Relaxed structures: AlInGa2As3Sb

Biaxial strain was applied to AlInGa2As3Sb in the (001) plane. Positive strain is tensile. Indices refer to the conventional cell of the ordered crystal (Amm2). The atoms and the rest of the lattice relaxed, so that the only stress is the imposed one.

AlInGa2As3Sb (Amm2), relaxed in HISS+SOC (our DFT code):
{"group": "Amm2", "cell": {"a": 4.131, "b": 8.319, "c": 11.778}, "sites": [["Al", "2a", 0, 0, 0.9984], ["As", "2b", 0.5, 0, 0.8731], ["As", "4d", 0, 0.2394, 0.1292], ["Ga", "4e", 0.5, 0.2417, 0.7461], ["In", "2a", 0, 0, 0.5118], ["Sb", "2b", 0.5, 0, 0.3661]]}

AlInGa2As3Sb (Amm2), +1.5% biaxial strain in the (001) plane, relaxed in r2SCAN (our DFT code):
{"group": "Amm2", "cell": {"a": 4.22, "b": 8.492, "c": 11.667}, "sites": [["Al", "2a", 0, 0, 0.9984], ["As", "2b", 0.5, 0, 0.8735], ["As", "4d", 0, 0.2387, 0.1292], ["Ga", "4e", 0.5, 0.2416, 0.7459], ["In", "2a", 0, 0, 0.5122], ["Sb", "2b", 0.5, 0, 0.3657]]}

AlInGa2As3Sb (Amm2), +1.5% biaxial strain in the (001) plane, relaxed in PBEsol (our DFT code):
{"group": "Amm2", "cell": {"a": 4.209, "b": 8.47, "c": 11.636}, "sites": [["Al", "2a", 0, 0, 0.9985], ["As", "2b", 0.5, 0, 0.8737], ["As", "4d", 0, 0.239, 0.1294], ["Ga", "4e", 0.5, 0.2408, 0.7459], ["In", "2a", 0, 0, 0.5121], ["Sb", "2b", 0.5, 0, 0.3652]]}

AlInGa2As3Sb (Amm2), +1.5% biaxial strain in the (001) plane, relaxed in r2SCAN+SOC (our DFT code):
{"group": "Amm2", "cell": {"a": 4.22, "b": 8.492, "c": 11.669}, "sites": [["Al", "2a", 0, 0, 0.9984], ["As", "2b", 0.5, 0, 0.8736], ["As", "4d", 0, 0.2388, 0.1292], ["Ga", "4e", 0.5, 0.2414, 0.7459], ["In", "2a", 0, 0, 0.5122], ["Sb", "2b", 0.5, 0, 0.3656]]}

AlInGa2As3Sb (Amm2), +1.5% biaxial strain in the (001) plane, relaxed in HSE06 (our DFT code):
{"group": "Amm2", "cell": {"a": 4.223, "b": 8.5, "c": 11.683}, "sites": [["Al", "2a", 0, 0, 0.9988], ["As", "2b", 0.5, 0, 0.8739], ["As", "4d", 0, 0.2396, 0.1289], ["Ga", "4e", 0.5, 0.2418, 0.7461], ["In", "2a", 0, 0, 0.5114], ["Sb", "2b", 0.5, 0, 0.3659]]}

AlInGa2As3Sb (Amm2), +1.5% biaxial strain in the (001) plane, relaxed in HISS+SOC (our DFT code):
{"group": "Amm2", "cell": {"a": 4.195, "b": 8.444, "c": 11.616}, "sites": [["Al", "2a", 0, 0, 0.9988], ["As", "2b", 0.5, 0, 0.8734], ["As", "4d", 0, 0.2402, 0.1291], ["Ga", "4e", 0.5, 0.2417, 0.7461], ["In", "2a", 0, 0, 0.5114], ["Sb", "2b", 0.5, 0, 0.3659]]}

AlInGa2As3Sb (Amm2), +3% biaxial strain in the (001) plane, relaxed in r2SCAN (our DFT code):
{"group": "Amm2", "cell": {"a": 4.283, "b": 8.618, "c": 11.495}, "sites": [["Al", "2a", 0, 0, 0.9989], ["As", "2b", 0.5, 0, 0.8739], ["As", "4d", 0, 0.2394, 0.1291], ["Ga", "4e", 0.5, 0.2414, 0.746], ["In", "2a", 0, 0, 0.5118], ["Sb", "2b", 0.5, 0, 0.3654]]}

AlInGa2As3Sb (Amm2), +3% biaxial strain in the (001) plane, relaxed in PBEsol (our DFT code):
{"group": "Amm2", "cell": {"a": 4.271, "b": 8.595, "c": 11.448}, "sites": [["Al", "2a", 0, 0, 0.9991], ["As", "2b", 0.5, 0, 0.8742], ["As", "4d", 0, 0.2399, 0.1294], ["Ga", "4e", 0.5, 0.2405, 0.7459], ["In", "2a", 0, 0, 0.5114], ["Sb", "2b", 0.5, 0, 0.3647]]}

AlInGa2As3Sb (Amm2), +3% biaxial strain in the (001) plane, relaxed in r2SCAN+SOC (our DFT code):
{"group": "Amm2", "cell": {"a": 4.283, "b": 8.617, "c": 11.498}, "sites": [["Al", "2a", 0, 0, 0.9989], ["As", "2b", 0.5, 0, 0.874], ["As", "4d", 0, 0.2395, 0.1291], ["Ga", "4e", 0.5, 0.2413, 0.7459], ["In", "2a", 0, 0, 0.5118], ["Sb", "2b", 0.5, 0, 0.3653]]}

AlInGa2As3Sb (Amm2), +3% biaxial strain in the (001) plane, relaxed in HSE06 (our DFT code):
{"group": "Amm2", "cell": {"a": 4.286, "b": 8.625, "c": 11.515}, "sites": [["Al", "2a", 0, 0, 0.9993], ["As", "2b", 0.5, 0, 0.8741], ["As", "4d", 0, 0.2402, 0.1288], ["Ga", "4e", 0.5, 0.2419, 0.7461], ["In", "2a", 0, 0, 0.511], ["Sb", "2b", 0.5, 0, 0.3656]]}

AlInGa2As3Sb (Amm2), +3% biaxial strain in the (001) plane, relaxed in HISS+SOC (our DFT code):
{"group": "Amm2", "cell": {"a": 4.257, "b": 8.569, "c": 11.454}, "sites": [["Al", "2a", 0, 0, 0.9994], ["As", "2b", 0.5, 0, 0.8738], ["As", "4d", 0, 0.2411, 0.129], ["Ga", "4e", 0.5, 0.2417, 0.7462], ["In", "2a", 0, 0, 0.5108], ["Sb", "2b", 0.5, 0, 0.3656]]}

AlInGa2As3Sb (Amm2), +4.5% biaxial strain in the (001) plane, relaxed in r2SCAN (our DFT code):
{"group": "Amm2", "cell": {"a": 4.345, "b": 8.743, "c": 11.32}, "sites": [["Al", "2a", 0, 0, 0.9995], ["As", "2b", 0.5, 0, 0.8744], ["As", "4d", 0, 0.2401, 0.129], ["Ga", "4e", 0.5, 0.2411, 0.746], ["In", "2a", 0, 0, 0.5112], ["Sb", "2b", 0.5, 0, 0.3649]]}

AlInGa2As3Sb (Amm2), +4.5% biaxial strain in the (001) plane, relaxed in PBEsol (our DFT code):
{"group": "Amm2", "cell": {"a": 4.334, "b": 8.72, "c": 11.254}, "sites": [["Al", "2a", 0, 0, 0], ["As", "2b", 0.5, 0, 0.8749], ["As", "4d", 0, 0.2407, 0.1294], ["Ga", "4e", 0.5, 0.2399, 0.7459], ["In", "2a", 0, 0, 0.5106], ["Sb", "2b", 0.5, 0, 0.3639]]}

AlInGa2As3Sb (Amm2), +4.5% biaxial strain in the (001) plane, relaxed in r2SCAN+SOC (our DFT code):
{"group": "Amm2", "cell": {"a": 4.345, "b": 8.743, "c": 11.32}, "sites": [["Al", "2a", 0, 0, 0.9995], ["As", "2b", 0.5, 0, 0.8744], ["As", "4d", 0, 0.2402, 0.129], ["Ga", "4e", 0.5, 0.241, 0.746], ["In", "2a", 0, 0, 0.5112], ["Sb", "2b", 0.5, 0, 0.3649]]}

AlInGa2As3Sb (Amm2), +4.5% biaxial strain in the (001) plane, relaxed in HSE06 (our DFT code):
{"group": "Amm2", "cell": {"a": 4.348, "b": 8.751, "c": 11.34}, "sites": [["Al", "2a", 0, 0, 0.9996], ["As", "2b", 0.5, 0, 0.8742], ["As", "4d", 0, 0.2404, 0.1288], ["Ga", "4e", 0.5, 0.2419, 0.7462], ["In", "2a", 0, 0, 0.5109], ["Sb", "2b", 0.5, 0, 0.3654]]}

AlInGa2As3Sb (Amm2), +4.5% biaxial strain in the (001) plane, relaxed in HISS+SOC (our DFT code):
{"group": "Amm2", "cell": {"a": 4.319, "b": 8.693, "c": 11.284}, "sites": [["Al", "2a", 0, 0, 0], ["As", "2b", 0.5, 0, 0.8742], ["As", "4d", 0, 0.2417, 0.1289], ["Ga", "4e", 0.5, 0.2418, 0.7463], ["In", "2a", 0, 0, 0.5103], ["Sb", "2b", 0.5, 0, 0.3652]]}

AlInGa2As3Sb (Amm2), +4.5% biaxial strain in the (001) plane, relaxed in LDA (CP2K):
{"group": "Amm2", "cell": {"a": 4.305, "b": 8.655, "c": 11.183}, "sites": [["Al", "2a", 0, 0, 0.9995], ["As", "2b", 0.5, 0, 0.8747], ["As", "4d", 0, 0.2404, 0.1293], ["Ga", "4e", 0.5, 0.2406, 0.746], ["In", "2a", 0, 0, 0.5105], ["Sb", "2b", 0.5, 0, 0.3645]]}

AlInGa2As3Sb (Amm2), +4.5% biaxial strain in the (001) plane, other dimensions held, relaxed in r2SCAN (our DFT code):
{"group": "Amm2", "cell": {"a": 4.345, "b": 8.743, "c": 11.837}, "sites": [["Al", "2a", 0, 0, 0.9993], ["As", "2b", 0.5, 0, 0.874], ["As", "4d", 0, 0.2406, 0.1288], ["Ga", "4e", 0.5, 0.2421, 0.7462], ["In", "2a", 0, 0, 0.5109], ["Sb", "2b", 0.5, 0, 0.3658]]}

AlInGa2As3Sb (Amm2), +4.5% biaxial strain in the (001) plane, other dimensions held, relaxed in PBEsol (our DFT code):
{"group": "Amm2", "cell": {"a": 4.334, "b": 8.72, "c": 11.811}, "sites": [["Al", "2a", 0, 0, 0.9994], ["As", "2b", 0.5, 0, 0.8741], ["As", "4d", 0, 0.2409, 0.129], ["Ga", "4e", 0.5, 0.2415, 0.7461], ["In", "2a", 0, 0, 0.5108], ["Sb", "2b", 0.5, 0, 0.3654]]}

AlInGa2As3Sb (Amm2), +4.5% biaxial strain in the (001) plane, other dimensions held, relaxed in r2SCAN+SOC (our DFT code):
{"group": "Amm2", "cell": {"a": 4.345, "b": 8.743, "c": 11.835}, "sites": [["Al", "2a", 0, 0, 0.9993], ["As", "2b", 0.5, 0, 0.874], ["As", "4d", 0, 0.2406, 0.1288], ["Ga", "4e", 0.5, 0.242, 0.7461], ["In", "2a", 0, 0, 0.5109], ["Sb", "2b", 0.5, 0, 0.3659]]}

AlInGa2As3Sb (Amm2), +4.5% biaxial strain in the (001) plane, other dimensions held, relaxed in HSE06 (our DFT code):
{"group": "Amm2", "cell": {"a": 4.348, "b": 8.751, "c": 11.844}, "sites": [["Al", "2a", 0, 0, 0.999], ["As", "2b", 0.5, 0, 0.8735], ["As", "4d", 0, 0.2403, 0.1287], ["Ga", "4e", 0.5, 0.2432, 0.7463], ["In", "2a", 0, 0, 0.5106], ["Sb", "2b", 0.5, 0, 0.367]]}

AlInGa2As3Sb (Amm2), +4.5% biaxial strain in the (001) plane, other dimensions held, relaxed in HISS+SOC (our DFT code):
{"group": "Amm2", "cell": {"a": 4.319, "b": 8.693, "c": 11.775}, "sites": [["Al", "2a", 0, 0, 0.9996], ["As", "2b", 0.5, 0, 0.8735], ["As", "4d", 0, 0.2419, 0.1288], ["Ga", "4e", 0.5, 0.2432, 0.7464], ["In", "2a", 0, 0, 0.51], ["Sb", "2b", 0.5, 0, 0.3665]]}
